Orthorhombic MoRh2 from first principles

MoRh2 was modelled from MoPd2 (Cmcm) by replacing Pd by Rh.

Structure relaxed by r2SCAN in our DFT code. Relaxed separately: PBEsol (our DFT code).

Computing times, on virtual CPUs of a shared AMD EPYC server
Method | k-points | One run
r2SCAN (our DFT code) | 9×9×9 | 61 s on 1 CPU
PBEsol (our DFT code) | 9×9×9 | 35 s on 1 CPU
SCAN (VASP) | 9×9×9 | not given
HSE06 (our DFT code) | 7×7×7 | 47 s on 4 CPUs
HISS (our DFT code) | 7×7×7 | 50 s on 4 CPUs
One run is the wall time to compute the 6-atom cell from scratch, at fixed geometry with those k-points, plus any analysis of its bands, orbitals and charges, which differs between methods.

The plasma energy is the unscreened one, from the bands' slopes on the Fermi surface, which was sampled on a fine grid of its own, and not on the k-mesh. It is not the plasmon's energy, which is shifted by transitions between bands. Among metals that have been measured, Drude fits to optical data mostly come within 10% of such values for simple and noble metals. They are up to about 40% lower for transition metals and their compounds, and lower still for strongly correlated ones. The mean over directions is a root mean square. The resistivity is only the part that phonons cause in a perfect, ordered crystal, by the Boltzmann equation with harmonic phonons and no thermal expansion. In tests, half of 74 compounds measured 1.1 to 2 times r2SCAN's value, or 1.2 to 2.1 times PBEsol's, in part from their defects. A quarter measured more, carbides often several times as much, and a few about a third less than was computed. The mean over directions is the inverse of the mean conductivity, and is near a polycrystal's value.

The crystal is orthorhombic (Cmcm). Its primitive cell in fractional coordinates:
a, b, c = 4.755, 4.755, 4.319 Å; α, β, γ = 90°, 90°, 60.71°
Mo 0.8279 0.1721 0.25
Mo 0.1721 0.8279 0.75
Rh 0.5068 0.8324 0.25
Rh 0.4932 0.1676 0.75
Rh 0.8324 0.5068 0.75
Rh 0.1676 0.4932 0.25

Method | Formation energy (eV/atom) | Volume per atom (Å³) | Resistivity from phonons at 300 K (mean over directions), in μΩ cm | Drude plasma energy (mean over directions), in eV
r2SCAN | −0.228 | 14.19 | 23.2 | 4.89
PBEsol | −0.239 | 13.98 | 21.8 | 4.79

It has no band gap in r2SCAN, and the states at the Fermi level are mainly Rh d and Mo d. It has none in HSE06 or HISS either.

At 0 K, r2SCAN finds no imaginary vibration in a supercell of 162 atoms.